Relaxed structures: HgCN2

A uniaxial stress strained HgCN2 along [001]. Positive strain is tensile. The atoms and the rest of the lattice relaxed, so that the only stress is the imposed one.

HgCN2 (P21/c), -2.4% uniaxial strain along [001], relaxed in r2SCAN+rVV10:
{"group": "P2_1/c", "cell": {"a": 5.474, "b": 7.026, "c": 6.562, "beta": 109.95}, "sites": [["C", "4e", 0.4328, 0.138, 0.2737], ["Hg", "4e", 0.0078, 0.6147, 0.7568], ["N", "4e", 0.184, 0.1375, 0.2076], ["N", "4e", 0.3371, 0.636, 0.1723]]}

HgCN2 (P21/c), -2.4% uniaxial strain along [001], relaxed in rVV10:
{"group": "P2_1/c", "cell": {"a": 5.524, "b": 7.125, "c": 6.708, "beta": 109.71}, "sites": [["C", "4e", 0.4339, 0.1352, 0.2738], ["Hg", "4e", 0.0057, 0.6164, 0.7541], ["N", "4e", 0.1854, 0.1357, 0.2015], ["N", "4e", 0.3364, 0.6324, 0.1675]]}

HgCN2 (P21/c), -1.2% uniaxial strain along [001], relaxed in r2SCAN+rVV10:
{"group": "P2_1/c", "cell": {"a": 5.48, "b": 7.01, "c": 6.642, "beta": 110.68}, "sites": [["C", "4e", 0.4335, 0.1385, 0.2746], ["Hg", "4e", 0.0077, 0.6141, 0.7562], ["N", "4e", 0.1838, 0.1382, 0.2078], ["N", "4e", 0.3357, 0.6364, 0.1708]]}

HgCN2 (P21/c), -1.2% uniaxial strain along [001], relaxed in rVV10:
{"group": "P2_1/c", "cell": {"a": 5.527, "b": 7.111, "c": 6.791, "beta": 110.36}, "sites": [["C", "4e", 0.4347, 0.1352, 0.2745], ["Hg", "4e", 0.0058, 0.6167, 0.7533], ["N", "4e", 0.1853, 0.1357, 0.2019], ["N", "4e", 0.3348, 0.6324, 0.1663]]}

HgCN2 (P21/c), +1.2% uniaxial strain along [001], relaxed in r2SCAN+rVV10:
{"group": "P2_1/c", "cell": {"a": 5.493, "b": 6.982, "c": 6.804, "beta": 112.09}, "sites": [["C", "4e", 0.4346, 0.1388, 0.2762], ["Hg", "4e", 0.0073, 0.6135, 0.7553], ["N", "4e", 0.1834, 0.1388, 0.2089], ["N", "4e", 0.3331, 0.6365, 0.1687]]}

HgCN2 (P21/c), +1.2% uniaxial strain along [001], relaxed in rVV10:
{"group": "P2_1/c", "cell": {"a": 5.542, "b": 7.084, "c": 6.956, "beta": 111.85}, "sites": [["C", "4e", 0.4357, 0.1354, 0.2761], ["Hg", "4e", 0.0057, 0.6163, 0.7527], ["N", "4e", 0.1844, 0.1362, 0.2036], ["N", "4e", 0.3323, 0.6324, 0.165]]}

HgCN2 (P21/c), +2.4% uniaxial strain along [001], relaxed in r2SCAN+rVV10:
{"group": "P2_1/c", "cell": {"a": 5.502, "b": 6.974, "c": 6.886, "beta": 112.9}, "sites": [["C", "4e", 0.4351, 0.1387, 0.2767], ["Hg", "4e", 0.0072, 0.6135, 0.7551], ["N", "4e", 0.183, 0.1388, 0.2103], ["N", "4e", 0.332, 0.6364, 0.1689]]}

HgCN2 (P21/c), +2.4% uniaxial strain along [001], relaxed in rVV10:
{"group": "P2_1/c", "cell": {"a": 5.545, "b": 7.073, "c": 7.038, "beta": 112.38}, "sites": [["C", "4e", 0.4363, 0.135, 0.2771], ["Hg", "4e", 0.0056, 0.6166, 0.7526], ["N", "4e", 0.1842, 0.1358, 0.2041], ["N", "4e", 0.331, 0.6319, 0.1636]]}

HgCN2 (P21/c), +2.4% uniaxial strain along [001], other dimensions held, relaxed in r2SCAN+rVV10:
{"group": "P2_1/c", "cell": {"a": 5.5, "b": 6.995, "c": 6.885, "beta": 111.72}, "sites": [["C", "4e", 0.4339, 0.1389, 0.2789], ["Hg", "4e", 0.0079, 0.6141, 0.7554], ["N", "4e", 0.1831, 0.1384, 0.2105], ["N", "4e", 0.3345, 0.6371, 0.1649]]}

HgCN2 (P21/c), +2.4% uniaxial strain along [001], other dimensions held, relaxed in rVV10:
{"group": "P2_1/c", "cell": {"a": 5.55, "b": 7.097, "c": 7.038, "beta": 111.52}, "sites": [["C", "4e", 0.4349, 0.1358, 0.2785], ["Hg", "4e", 0.0065, 0.6167, 0.7532], ["N", "4e", 0.1842, 0.1359, 0.2053], ["N", "4e", 0.3338, 0.6334, 0.1619]]}
